Relaxed structures: NbHfTe4

One point defect at a time was put into NbHfTe4: Te-on-Nb antisite; Hf-on-Nb antisite; Cu interstitial. The perfect cell has 24 atoms. Its lattice was held, and the atoms relaxed.

A neutral Te-on-Nb antisite in NbHfTe4 (P-6m2), 24-atom cell, relaxed in rev-vdW-DF2 (VASP):
{"group": "Amm2", "cell": {"a": 13.863, "b": 7.556, "c": 13.088}, "sites": [["Hf", "2b", 0.5, 0, 0.3318], ["Hf", "2b", 0.5, 0, 0.8336], ["Hf", "4e", 0.5, 0.2489, 0.0842], ["Nb", "2a", 0, 0, 0.5006], ["Nb", "4d", 0, 0.248, 0.2347], ["Te", "2a", 0, 0, 0.0623], ["Te", "4c", 0.1233, 0, 0.819], ["Te", "4c", 0.1282, 0, 0.3293], ["Te", "4c", 0.3646, 0, 0.0001], ["Te", "4c", 0.3665, 0, 0.499], ["Te", "8f", 0.1446, 0.2169, 0.5826], ["Te", "8f", 0.3644, 0.2497, 0.7507]]}

A neutral Hf-on-Nb antisite in NbHfTe4 (P-6m2), 24-atom cell, relaxed in rev-vdW-DF2 (VASP):
{"group": "P-6m2", "cell": {"a": 7.556, "c": 13.863}, "sites": [["Hf", "1a", 0, 0, 0], ["Hf", "1f", "2/3", "1/3", 0.5], ["Hf", "3k", 0.1669, 0.3339, 0.5], ["Nb", "3j", 0.0188, 0.5094, 0], ["Te", "2g", 0, 0, 0.3651], ["Te", "2i", "2/3", "1/3", 0.1229], ["Te", "6n", 0.1689, 0.3377, 0.134], ["Te", "6n", 0.5003, 0.0006, 0.3647]]}

A neutral Cu interstitial in NbHfTe4 (P-6m2), 24-atom cell, relaxed in rev-vdW-DF2 (VASP):
{"group": "P3m1", "cell": {"a": 7.556, "c": 13.863}, "sites": [["Cu", "1b", "1/3", "2/3", 0.8038], ["Hf", "1a", 0, 0, 0.5041], ["Hf", "3d", 0.5039, 0.0079, 0.498], ["Nb", "1b", "1/3", "2/3", 0.0073], ["Nb", "3d", 0.3114, 0.1557, 0.0103], ["Te", "1a", 0, 0, 0.1468], ["Te", "1a", 0, 0, 0.8719], ["Te", "1b", "1/3", "2/3", 0.3679], ["Te", "1b", "1/3", "2/3", 0.6265], ["Te", "3d", 0.3306, 0.1653, 0.3648], ["Te", "3d", 0.3357, 0.1678, 0.637], ["Te", "3d", 0.5003, 0.0006, 0.1351], ["Te", "3d", 0.5077, 0.0154, 0.8825]]}
